Crystal record: Mg4AuCu2Ga (R-3m)

This crystal was built from Sc4AuCu2Ga (R-3m) by replacing Sc by Mg.

r2SCAN: meta-GGA DFT, gave the structure
PBEsol: plane-wave DFT, relaxed for itself
MACE-MPA-0: machine-learned potential, relaxed for itself

Computing times, on virtual CPUs of a shared AMD EPYC server
Method | k-points | One run
r2SCAN | 9×9×9 | 57 s on 1 CPU
PBEsol | 9×9×9 | 36 s on 1 CPU
r2SCAN+SOC | 9×9×9 | 88 s on 2 CPUs
HSEsol | 7×7×7 | 38 s on 8 CPUs
MACE-MPA-0 | n/a | under 1 s on 1 CPU
One run is the wall time to compute the 8-atom cell from scratch, at fixed geometry with those k-points, plus any analysis of its bands, orbitals and charges, which differs between methods.

r2SCAN: This metal's shear constants change too much with the k-mesh or smearing to give. The density of states is a broadened average over interpolated bands, and can be 20% or more from the value at the Fermi level itself.

Property | r2SCAN | PBEsol | MACE-MPA-0
Formation energy (eV/atom) | −0.224 | −0.218 | −0.238
Volume per atom (Å³) | 16.49 | 16.38 | 16.99
Bulk modulus (GPa) | 75 | 74 | 61
Density of states at E_F (states/eV per atom) | 0.26 | 0.28 | n/a
Highest phonon at Γ (cm⁻¹) | n/a | 267 | 243

It has no band gap in r2SCAN. It has none in HSEsol either.

At 0 K, MACE-MPA-0 finds no imaginary vibration in a supercell of 64 atoms.

The crystal is trigonal (R-3m). Its primitive cell in extended XYZ format, in Å:
8
Lattice="-4.5353 0 0 2.2677 -3.9277 0 2.2677 1.3092 7.4075" pbc="T T T"
Mg 0 0 2.74
Mg 0 -2.618 4.668
Mg -2.268 -1.309 0.889
Mg 2.268 -1.309 6.518
Cu 0 0 5.52
Cu 0 -2.618 1.888
Ga 2.268 -1.309 3.704
Au 0 0 0